Triclinic Al4GaN3As2 from first principles

Al4GaN3As2 was built from In5P3As2 (C2; itself made from InP by substitution) by replacing P by N, then replacing In by Ga, then replacing 80% of the Ga by Al in an ordered pattern.

The geometry is from HSE06 (our DFT code, 420 eV cutoff). Values from r2SCAN (our DFT code) follow a separate relaxation.

Computing times, on virtual CPUs of a shared AMD EPYC server
Method | k-points | One run
HSE06 (our DFT code) | 6×6×5 | 2.2 min on 2 CPUs
HSE06 (VASP) | 3×3×2 | not given
r2SCAN (our DFT code) | 6×6×5 | 2.4 min on 1 CPU
SCAN (GPAW) | 6×6×5 | not given
v2-sregTM (VASP) | 6×6×5 | not given
PBE0 (VASP) | 3×3×3 | not given
One run is the wall time to compute the 10-atom cell from scratch, at fixed geometry with those k-points, plus any analysis of its bands, orbitals and charges, which differs between methods. Semilocal runs correct the energies, forces and stresses of HSE06 (VASP) for a coarse k-mesh, and a single run's time leaves them out.

data_Al4GaN3As2
_symmetry_space_group_name_H-M 'P1'
_symmetry_Int_Tables_number 1
_cell_length_a 4.892
_cell_length_b 5.907
_cell_length_c 6.001
_cell_angle_alpha 81.05
_cell_angle_beta 66.39
_cell_angle_gamma 65.72
loop_
_atom_site_label
_atom_site_fract_x
_atom_site_fract_y
_atom_site_fract_z
N1 0.6522 0.4018 0.1794
N2 0.253 0.5893 0.8186
N3 0.4335 0.0091 0.9967
As1 0.8597 0.7903 0.3988
As2 0.04 0.2105 0.6042
Al1 0.0045 0.1339 0.2378
Al2 0.3077 0.4953 0.5006
Al3 0.3781 0.8679 0.7596
Al4 0.535 0.3089 0.9422
Ga1 0.7863 0.693 0.0621

Band gap (eV): HSE06 gives 1.84, r2SCAN gives 1.53
Formation energy (eV/atom): HSE06 gives −0.736, r2SCAN gives −0.807
Volume per atom (Å³): HSE06 gives 14.48, r2SCAN gives 14.54

In HSE06 the gap is indirect. PBE0 typically makes a semiconductor's gap 0.5 eV too wide. The hybrid PBE0 in the program VASP disagrees on the band gap, giving 2.56 eV. PBEsol in our DFT code disagrees on the band gap, giving 1.04 eV.

At 0 K, PBEsol in our DFT code finds no imaginary vibration at the zone centre. Its HSE06 energy of mixing from Ga5N3As2 and Al5N3As2 in the C2 structure is +16 meV/atom.